Relaxed structures: Li2GaAlO4

In Li2GaAlO4, one Li atom in 8 (site 1 of 2) was replaced by Zn, Ag or Cd. All runs used one cell of 32 atoms, in which the atoms and the lattice relaxed.

Li2GaAlO4 (C2221), relaxed in PBEsol:
{"group": "C222_1", "cell": {"a": 7.374, "b": 7.439, "c": 6.314}, "sites": [["Al", "4a", 0.1754, 0.5, 0], ["Ga", "4b", 0, 0.1756, 0.25], ["Li", "4a", 0.1846, 0.5, 0.5], ["Li", "4b", 0, 0.1863, 0.75], ["O", "8c", 0.0209, 0.3169, 0.0127], ["O", "8c", 0.1899, 0.0119, 0.2696]]}

Zn substituting for Li (site 1 of 2) in Li2GaAlO4 (C2221), 1 in 8, relaxed in PBEsol:
32
Lattice="7.4702 0 0 0 -7.5047 0.007 -3.7351 3.7581 -6.3381" pbc="T T T"
O -0.177 -2.386 -6.256
O 3.567 1.372 -6.263
O -2.334 -3.835 -4.866
O 1.406 -0.076 -4.88
Li 3.772 -2.338 -4.746
Ga 0.002 -1.298 -4.734
Li -0.01 1.384 -4.734
Ga 3.764 2.407 -4.748
O 2.337 -3.838 -4.602
O -1.414 -0.082 -4.628
Li -1.376 -3.744 -3.16
O 0.165 -2.378 -3.247
Li 2.36 -0.002 -3.171
Al 5.036 -0.006 -3.19
O 3.899 1.36 -3.238
O 0.164 -5.107 -3.093
Al 1.301 -3.741 -3.142
O 3.901 -1.368 -3.084
O 2.321 -3.664 -1.703
O 6.072 0.092 -1.729
Ga 0.029 -6.154 -1.583
Li 3.725 -5.131 -1.598
Ga 3.737 -2.449 -1.597
Li 0.037 -1.408 -1.585
O 5.141 -3.671 -1.451
O 1.401 0.088 -1.465
O 7.302 -5.118 -0.068
O 3.559 -1.361 -0.075
Li 1.369 -3.752 0.003
Al 6.148 -3.752 0.003
Al 2.372 0 0
Zn 5.128 0 0

Ag substituting for Li (site 1 of 2) in Li2GaAlO4 (C2221), 1 in 8, relaxed in PBEsol:
32
Lattice="7.4917 0 0 0 -7.4455 0.012 -3.7459 3.733 -6.4279" pbc="T T T"
O -0.349 -2.255 -6.35
O 3.558 1.372 -6.306
O 1.402 -0.1 -4.96
O -2.312 -3.816 -4.932
Li 3.787 -2.324 -4.8
Ga -0.032 -1.287 -4.819
Li -0.054 1.395 -4.812
Ga 3.806 2.39 -4.787
O -1.462 -0.095 -4.727
O 2.487 -3.784 -4.453
O 0.175 -2.343 -3.322
Al 5.062 -0.018 -3.26
O 3.925 1.341 -3.284
Li -1.381 -3.698 -3.201
Al 1.316 -3.694 -3.156
Li 2.365 -0.015 -3.215
O 0.179 -5.054 -3.132
O 3.921 -1.37 -3.094
O 6.233 0.071 -1.963
O 2.284 -3.617 -1.689
Ga 0.06 -6.103 -1.629
Li 3.692 -5.108 -1.604
Ga 3.714 -2.426 -1.597
Li 0.041 -1.388 -1.616
O 5.148 -3.612 -1.456
O 1.434 0.104 -1.484
O 7.304 -5.084 -0.11
O 3.397 -1.458 -0.066
Li 1.376 -3.723 0.006
Al 6.147 -3.723 0.006
Al 2.387 0 0
Ag 5.307 0 0

Cd substituting for Li (site 1 of 2) in Li2GaAlO4 (C2221), 1 in 8, relaxed in PBEsol:
32
Lattice="7.5465 0 0 0 -7.4688 0.0142 -3.7733 3.7463 -6.4411" pbc="T T T"
O -0.309 -2.301 -6.355
O 3.559 1.388 -6.329
O 1.402 -0.086 -4.97
O -2.336 -3.828 -4.937
Li 3.839 -2.324 -4.799
Ga -0.026 -1.284 -4.815
Li -0.058 1.39 -4.811
Ga 3.839 2.387 -4.789
O -1.467 -0.096 -4.74
O 2.497 -3.792 -4.482
O 0.184 -2.349 -3.317
Al 5.104 -0.023 -3.274
O 3.964 1.338 -3.284
Li -1.383 -3.709 -3.2
Al 1.331 -3.699 -3.153
Li 2.39 -0.014 -3.227
O 0.191 -5.061 -3.143
O 3.957 -1.374 -3.11
O 6.27 0.07 -1.945
O 2.307 -3.626 -1.687
Ga 0.066 -6.109 -1.638
Li 3.715 -5.112 -1.616
Ga 3.747 -2.438 -1.612
Li 0.066 -1.398 -1.628
O 5.176 -3.636 -1.457
O 1.438 0.105 -1.49
O 7.333 -5.111 -0.098
O 3.464 -1.422 -0.072
Li 1.371 -3.734 0.007
Al 6.18 -3.734 0.007
Al 2.371 0 0
Cd 5.284 0 0
